Relaxed structures: NbMoSSe3

Biaxial strain was applied to NbMoSSe3 in the (0001) plane. Positive strain is tensile. The atoms and the rest of the lattice relaxed, so that the only stress is the imposed one.

NbMoSSe3 (P3m1), -0.5% biaxial strain in the (0001) plane, relaxed in rev-vdW-DF2 (VASP):
{"group": "P3m1", "cell": {"a": 3.321, "c": 12.759}, "sites": [["Mo", "1c", "2/3", "1/3", 0.2573], ["Nb", "1b", "1/3", "2/3", 0.7474], ["S", "1b", "1/3", "2/3", 0.3749], ["Se", "1b", "1/3", "2/3", 0.1252], ["Se", "1c", "2/3", "1/3", 0.6119], ["Se", "1c", "2/3", "1/3", 0.8832]]}

NbMoSSe3 (P3m1), +0.5% biaxial strain in the (0001) plane, relaxed in rev-vdW-DF2 (VASP):
{"group": "P3m1", "cell": {"a": 3.355, "c": 12.708}, "sites": [["Mo", "1c", "2/3", "1/3", 0.2571], ["Nb", "1b", "1/3", "2/3", 0.7476], ["S", "1b", "1/3", "2/3", 0.3744], ["Se", "1b", "1/3", "2/3", 0.1254], ["Se", "1c", "2/3", "1/3", 0.6125], ["Se", "1c", "2/3", "1/3", 0.883]]}

NbMoSSe3 (P3m1), +1% biaxial strain in the (0001) plane, relaxed in rev-vdW-DF2 (VASP):
{"group": "P3m1", "cell": {"a": 3.372, "c": 12.681}, "sites": [["Mo", "1c", "2/3", "1/3", 0.2571], ["Nb", "1b", "1/3", "2/3", 0.7477], ["S", "1b", "1/3", "2/3", 0.3742], ["Se", "1b", "1/3", "2/3", 0.1254], ["Se", "1c", "2/3", "1/3", 0.6128], ["Se", "1c", "2/3", "1/3", 0.8828]]}

NbMoSSe3 (P3m1), +1% biaxial strain in the (0001) plane, other dimensions held, relaxed in rev-vdW-DF2 (VASP):
{"group": "P3m1", "cell": {"a": 3.372, "c": 12.739}, "sites": [["Mo", "1c", "2/3", "1/3", 0.2572], ["Nb", "1b", "1/3", "2/3", 0.7476], ["S", "1b", "1/3", "2/3", 0.3738], ["Se", "1b", "1/3", "2/3", 0.1261], ["Se", "1c", "2/3", "1/3", 0.6133], ["Se", "1c", "2/3", "1/3", 0.8821]]}
